Relaxed structures: SnSi4C5

In SnSi4C5, every Sn atom was replaced by Ti, Ge or Pb. Each began in the structure of SnSi4C5, and the atoms and the lattice relaxed within its symmetry.

SnSi4C5 (R3m), relaxed in r2SCAN:
{"group": "R3m", "cell": {"a": 3.179, "c": 39.158}, "sites": [["C", "3a", 0, 0, 0.2029], ["C", "3a", 0, 0, 0.3939], ["C", "3a", 0, 0, 0.6001], ["C", "3a", 0, 0, 0.8069], ["C", "3a", 0, 0, 0.9974], ["Si", "3a", 0, 0, 0.0455], ["Si", "3a", 0, 0, 0.251], ["Si", "3a", 0, 0, 0.6483], ["Si", "3a", 0, 0, 0.8539], ["Sn", "3a", 0, 0, 0.4501]]}

TiSi4C5 (R3m), relaxed in r2SCAN:
{"group": "R3m", "cell": {"a": 3.118, "c": 38.732}, "sites": [["C", "3a", 0, 0, 0.202], ["C", "3a", 0, 0, 0.396], ["C", "3a", 0, 0, 0.6001], ["C", "3a", 0, 0, 0.8041], ["C", "3a", 0, 0, 0.9982], ["Si", "3a", 0, 0, 0.0474], ["Si", "3a", 0, 0, 0.2509], ["Si", "3a", 0, 0, 0.649], ["Si", "3a", 0, 0, 0.8526], ["Ti", "3a", 0, 0, 0.4496]]}

GeSi4C5 (R3m), relaxed in r2SCAN:
{"group": "R3m", "cell": {"a": 3.111, "c": 38.109}, "sites": [["C", "3a", 0, 0, 0.2007], ["C", "3a", 0, 0, 0.3981], ["C", "3a", 0, 0, 0.6], ["C", "3a", 0, 0, 0.802], ["C", "3a", 0, 0, 0.9992], ["Ge", "3a", 0, 0, 0.4502], ["Si", "3a", 0, 0, 0.0488], ["Si", "3a", 0, 0, 0.2503], ["Si", "3a", 0, 0, 0.6495], ["Si", "3a", 0, 0, 0.8511]]}

PbSi4C5 (R3m), relaxed in r2SCAN:
{"group": "R3m", "cell": {"a": 3.201, "c": 39.74}, "sites": [["C", "3a", 0, 0, 0.2041], ["C", "3a", 0, 0, 0.3916], ["C", "3a", 0, 0, 0.6003], ["C", "3a", 0, 0, 0.8094], ["C", "3a", 0, 0, 0.9965], ["Pb", "3a", 0, 0, 0.4496], ["Si", "3a", 0, 0, 0.044], ["Si", "3a", 0, 0, 0.2515], ["Si", "3a", 0, 0, 0.6477], ["Si", "3a", 0, 0, 0.8553]]}

GeSi4C5 (R3m), held on the lattice of SnSi4C5, relaxed in r2SCAN:
{"group": "R3m", "cell": {"a": 3.179, "c": 39.158}, "sites": [["C", "3a", 0, 0, 0.2008], ["C", "3a", 0, 0, 0.3981], ["C", "3a", 0, 0, 0.6], ["C", "3a", 0, 0, 0.8021], ["C", "3a", 0, 0, 0.9992], ["Ge", "3a", 0, 0, 0.4503], ["Si", "3a", 0, 0, 0.0487], ["Si", "3a", 0, 0, 0.2502], ["Si", "3a", 0, 0, 0.6495], ["Si", "3a", 0, 0, 0.8511]]}
